Relaxed structures: PbSnSb2

Hydrostatic pressure was applied to PbSnSb2. The atoms and the lattice relaxed at each pressure.

PbSnSb2 (R3m), at 1 GPa, relaxed in PBE+D3(BJ) (VASP):
{"group": "R3m", "cell": {"a": 4.377, "c": 27.921}, "sites": [["Pb", "3a", 0, 0, 0.1265], ["Sb", "3a", 0, 0, 0.5143], ["Sb", "3a", 0, 0, 0.995], ["Sn", "3a", 0, 0, 0.6141]]}

PbSnSb2 (R3m), at 2 GPa, relaxed in PBE+D3(BJ) (VASP):
{"group": "R3m", "cell": {"a": 4.313, "c": 27.818}, "sites": [["Pb", "3a", 0, 0, 0.1252], ["Sb", "3a", 0, 0, 0.5145], ["Sb", "3a", 0, 0, 0.9961], ["Sn", "3a", 0, 0, 0.6142]]}

PbSnSb2 (R3m), at 3 GPa, relaxed in PBE+D3(BJ) (VASP):
{"group": "R3m", "cell": {"a": 4.161, "c": 27.728}, "sites": [["Pb", "3a", 0, 0, 0.1196], ["Sb", "3a", 0, 0, 0.0007], ["Sb", "3a", 0, 0, 0.5142], ["Sn", "3a", 0, 0, 0.6154]]}
